Crystal record: TbGeBi (Cmcm)

This crystal was derived from YGeBi (Cmcm) by replacing Y by Tb.

How was it computed?
Structure relaxed by PBEsol in the program VASP. Relaxed separately: the hybrid HSE06 (our DFT code), the machine-learned potential SevenNet-l3i5 and r2SCAN (our DFT code).

Computing times, on virtual CPUs of a shared AMD EPYC server
Method | k-points | One run
PBEsol (VASP) | 8×8×9 | not given
r2SCAN (our DFT code) | 8×8×9 | 80 s on 4 CPUs
HSEsol (our DFT code) | 7×7×7 | 14 min on 16 CPUs
HSE06 (our DFT code) | 7×7×7 | 10 min on 16 CPUs
SevenNet-l3i5 | n/a | under 1 s on 1 CPU
One run is the wall time to compute the 6-atom cell from scratch, at fixed geometry with those k-points, plus any analysis of its bands, orbitals and charges, which differs between methods.

PBEsol: Without U the 4f levels lie too near the Fermi level. HSE06: An open 4f shell can settle in one of several states, which need not be the lowest. r2SCAN: Without U the 4f levels lie too near the Fermi level. HSE06 tends to make a metal's bands too wide and its moments too large, so a GGA is often nearer to measurement. The density of states is a broadened average over interpolated bands, and can be 20% or more from the value at the Fermi level itself. The spins were started parallel, and another order may lie lower.

Where are the atoms?
The crystal is orthorhombic, Cmcm (No. 63), with a = 4.459 Å, b = 16.084 Å, c = 4.141 Å. Its sites are Ge 4c (0, 0.5511, 1/4); Tb 4c (0, 0.0928, 3/4); Bi 4c (0, 0.2545, 1/4).

What does the calculation predict?
Property | PBEsol | HSE06 | SevenNet-l3i5 | r2SCAN
Formation energy (eV/atom) | −0.644 | n/a | −0.590 | −0.696
Spin moment per atom (μB) | 1.95 | 2.02 | n/a | 1.98
Volume per atom (Å³) | 24.75 | 25.59 | 26.26 | 25.82
Bulk modulus (GPa) | n/a | n/a | 62 | n/a
Density of states at E_F (states/eV per atom) | 2.58 | 0.31 | n/a | 0.47

It has no band gap in PBEsol, and the states at the Fermi level are mainly Tb f. It has none in HSEsol or HSE06 either. PBEsol+U+D3(BJ) in our DFT code has no result, as its electronic state failed the program's own checks.

What is known of its stability?
At 0 K, SevenNet-l3i5 finds no imaginary vibration in a supercell of 12 atoms.